Computed properties of Pd5Sn (Cmmm)

The starting structure is a calculated one from the Alexandria database (agm002307139).

VASP relaxed the cell in r2SCAN, with PBE PAW potentials (Pd, Sn_d), a 450 eV cutoff, Gaussian smearing of 0.1 eV. A copy was also relaxed with PBEsol (VASP), the machine-learned potential SevenNet-l3i5 and LAK (VASP).

Computing times, on virtual CPUs of a shared Intel Xeon server
Method | k-points | One run
r2SCAN (VASP) | 10×10×9 | 4.6 min on 2 CPUs
PBEsol (VASP) | 10×10×9 | 3.1 min on 1 CPU
LAK (VASP) | 10×10×9 | 2.6 min on 4 CPUs
rMS-RPBEl (VASP) | 10×10×9 | 4.9 min on 2 CPUs
SevenNet-l3i5 | n/a | under 1 s on 1 CPU
One run is the wall time to compute the 6-atom cell from scratch, at fixed geometry with those k-points, plus any analysis of its bands, orbitals and charges, which differs between methods.

Optical values are for the mean permittivity over polarisations, from direct transitions, broadened by 0.1 eV or more, and lack excitons, local fields and phonons. They have a k-mesh of their own (16×16×14), which can leave them a few per cent off. Free electrons have Gaussian fillings of 0.2 eV here, and an assumed damping of 0.1 eV. In tests on known metals, the reflectance of orange or red light was typically 5 points off, but up to 30 in coloured ones such as copper and gold. In tests on known crystals, the index and extinction at 193 nm were typically 0.1 off, and at times 0.6. The density of states is a broadened average over interpolated bands, and can be 20% or more from the value at the Fermi level itself.

Property | Method and value
Formation energy (eV/atom) | r2SCAN gives −0.348, PBEsol gives −0.367, SevenNet-l3i5 gives −0.351, LAK gives −0.305
Volume per atom (Å³) | r2SCAN gives 15.69, PBEsol gives 15.28, SevenNet-l3i5 gives 16.19, LAK gives 16.94
Reflectance at 589 nm (%) | r2SCAN gives 61.7, PBEsol gives 61.9, LAK gives 59.6
Refractive index at 589 nm | r2SCAN gives 2.31, PBEsol gives 2.39, LAK gives 2.29
Extinction coefficient at 193 nm | r2SCAN gives 1.64, PBEsol gives 1.66, LAK gives 1.49
Bulk modulus (GPa) | SevenNet-l3i5 gives 146
Density of states within 0.4 eV of E_F (states/eV per atom) | r2SCAN gives 0.69, PBEsol gives 0.76, LAK gives 0.67

It has no band gap in r2SCAN, and the states at the Fermi level are mainly Pd d.

At 0 K, SevenNet-l3i5 finds no imaginary vibration in a supercell of 48 atoms.

Orthorhombic, Cmmm (No. 65), with a = 4.067 Å, b = 11.433 Å, c = 4.051 Å
Pd 2a (0, 0, 0), 4i (0, 0.3335, 0), 4j (0, 0.1663, 1/2)
Sn 2c (0, 1/2, 1/2)